Relaxed structures: WS2

Shear strain was applied to WS2 between [1-100] and [11-20]. The strain is the decrease of the right angle between them, in hundredths of a radian. Only the atoms relaxed in the strained cells.

WS2 (R3m), +1.5% shear strain between [1-100] and [11-20], relaxed in r2SCAN+D3(BJ) (VASP):
3
Lattice="2.758 1.606 0 -2.7342 1.5649 0 0.9035 -1.5786 6.1858" pbc="T T T"
W 2.758 1.603 0.012
S -0.903 1.58 1.573
S 0 0.001 4.639

WS2 (R3m), +3% shear strain between [1-100] and [11-20], relaxed in r2SCAN+D3(BJ) (VASP):
3
Lattice="2.7699 1.6266 0 -2.7223 1.5443 0 0.8916 -1.5717 6.1858" pbc="T T T"
W 0.048 3.165 0.012
S -0.892 1.575 1.572
S 0 0.003 4.639

WS2 (R3m), +4.5% shear strain between [1-100] and [11-20], relaxed in r2SCAN+D3(BJ) (VASP):
3
Lattice="2.7818 1.6472 0 -2.7104 1.5237 0 0.8797 -1.5649 6.1858" pbc="T T T"
W 0.072 3.162 0.012
S -0.88 1.57 1.572
S 0 0.004 4.639
